Crystal record: Mn2NiPdSb2 (R3m)

This crystal was built from Mn2NiCuSb2 (R3m; itself made from NiMnSb by substitution) by replacing Cu by Pd.

We optimised the atoms and lattice with plane-wave PBEsol in Quantum ESPRESSO, keeping the symmetry. For comparison we relaxed it with the machine-learned potential PET-OMat-S.

Computing times, on virtual CPUs of a shared server
Method | k-points | One run
PBEsol (Quantum ESPRESSO) | 11×11×11 | 6.3 min on 16 CPUs
PET-OMat-S | n/a | under 1 s on 1 CPU
One run is the wall time to compute the 6-atom cell from scratch, at fixed geometry with those k-points, plus any analysis of its bands, orbitals and charges, which differs between methods.

The density of states is a broadened average over interpolated bands, and can be 20% or more from the value at the Fermi level itself. The formation energy's elemental references include antiferromagnetic fcc Mn. The spins were started parallel, and another order may lie lower.

Formation energy (eV/atom): PBEsol gives −0.177, PET-OMat-S gives −0.235
Spin moment per atom (μB): PBEsol gives 1.34
Volume per atom (Å³): PBEsol gives 17.76, PET-OMat-S gives 18.66
Bulk modulus (GPa): PET-OMat-S gives 106
Density of states at E_F (states/eV per atom): PBEsol gives 0.27

It has no band gap in PBEsol.

At 0 K, PET-OMat-S finds no imaginary vibration in a supercell of 24 atoms.

data_Mn2NiPdSb2
_symmetry_space_group_name_H-M 'R3m'
_symmetry_Int_Tables_number 160
_cell_length_a 4.21
_cell_length_b 4.21
_cell_length_c 20.829
_cell_angle_alpha 90
_cell_angle_beta 90
_cell_angle_gamma 120
loop_
_atom_site_label
_atom_site_fract_x
_atom_site_fract_y
_atom_site_fract_z
Mn1 0 0 0.3722
Mn2 0 0 0.8796
Ni1 0 0 0.9989
Pd1 0 0 0.501
Sb1 0 0 0.1192
Sb2 0 0 0.629